Relaxed structures: ZnO

In ZnO, one O atom in 16 was replaced by H, As or Br. All runs used one cell of 32 atoms, in which the atoms and the lattice relaxed.

ZnO (F-43m), relaxed in BLYP+D3 (SIESTA):
{"group": "F-43m", "cell": {"a": 4.623}, "sites": [["O", "4c", 0.25, 0.25, 0.25], ["Zn", "4a", 0, 0, 0]]}

H substituting for O in ZnO (F-43m), 1 in 16, relaxed in r2SCAN (VASP):
{"group": "I-43m", "cell": {"a": 9.14}, "sites": [["H", "2a", 0, 0, 0], ["O", "6b", 0, 0, 0.5], ["O", "24g", 0.0008, 0.2478, 0.7522], ["Zn", "8c", 0.1277, 0.1277, 0.1277], ["Zn", "24g", 0.1232, 0.3744, 0.3744]]}

H substituting for O in ZnO (F-43m), 1 in 16, relaxed in PBEsol (VASP):
{"group": "I-43m", "cell": {"a": 9.127}, "sites": [["H", "2a", 0, 0, 0], ["O", "6b", 0, 0, 0.5], ["O", "24g", 0.0007, 0.2477, 0.7523], ["Zn", "8c", 0.1269, 0.1269, 0.1269], ["Zn", "24g", 0.1233, 0.3744, 0.3744]]}

H substituting for O in ZnO (F-43m), 1 in 16, relaxed in BLYP+D3 (SIESTA):
{"group": "I-43m", "cell": {"a": 9.273}, "sites": [["H", "2a", 0, 0, 0], ["O", "6b", 0, 0, 0.5], ["O", "24g", 0.0011, 0.2481, 0.7519], ["Zn", "8c", 0.1291, 0.1291, 0.1291], ["Zn", "24g", 0.123, 0.3747, 0.3747]]}

As substituting for O in ZnO (F-43m), 1 in 16, spin-polarized, relaxed in r2SCAN (VASP):
{"group": "I-43m", "cell": {"a": 9.253}, "sites": [["As", "2a", 0, 0, 0], ["O", "6b", 0, 0, 0.5], ["O", "24g", 0.0011, 0.2573, 0.2573], ["Zn", "8c", 0.1453, 0.1453, 0.1453], ["Zn", "24g", 0.1204, 0.1204, 0.6284]]}

As substituting for O in ZnO (F-43m), 1 in 16, spin-polarized, relaxed in PBEsol (VASP):
{"group": "I-43m", "cell": {"a": 9.242}, "sites": [["As", "2a", 0, 0, 0], ["O", "6b", 0, 0, 0.5], ["O", "24g", 0.001, 0.2573, 0.2573], ["Zn", "8c", 0.1455, 0.1455, 0.1455], ["Zn", "24g", 0.1203, 0.1203, 0.6287]]}

As substituting for O in ZnO (F-43m), 1 in 16, spin-polarized, relaxed in BLYP+D3 (SIESTA):
{"group": "I-43m", "cell": {"a": 9.376}, "sites": [["As", "2a", 0, 0, 0], ["O", "6b", 0, 0, 0.5], ["O", "24g", 0.0007, 0.2575, 0.2575], ["Zn", "8c", 0.1452, 0.1452, 0.1452], ["Zn", "24g", 0.1204, 0.1204, 0.6279]]}

Br substituting for O in ZnO (F-43m), 1 in 16, relaxed in r2SCAN (VASP):
{"group": "I-43m", "cell": {"a": 9.281}, "sites": [["Br", "2a", 0, 0, 0], ["O", "6b", 0, 0, 0.5], ["O", "24g", 0.0004, 0.2551, 0.7449], ["Zn", "8c", 0.1553, 0.1553, 0.1553], ["Zn", "24g", 0.121, 0.121, 0.6261]]}

Br substituting for O in ZnO (F-43m), 1 in 16, relaxed in PBEsol (VASP):
{"group": "I-43m", "cell": {"a": 9.27}, "sites": [["Br", "2a", 0, 0, 0], ["O", "6b", 0, 0, 0.5], ["O", "24g", 0.0005, 0.2551, 0.7449], ["Zn", "8c", 0.1548, 0.1548, 0.1548], ["Zn", "24g", 0.1211, 0.1211, 0.6262]]}

Br substituting for O in ZnO (F-43m), 1 in 16, relaxed in BLYP+D3 (SIESTA):
{"group": "I-43m", "cell": {"a": 9.399}, "sites": [["Br", "2a", 0, 0, 0], ["O", "6b", 0, 0, 0.5], ["O", "24g", 0.0007, 0.2552, 0.7448], ["Zn", "8c", 0.1546, 0.1546, 0.1546], ["Zn", "24g", 0.1212, 0.1212, 0.6255]]}
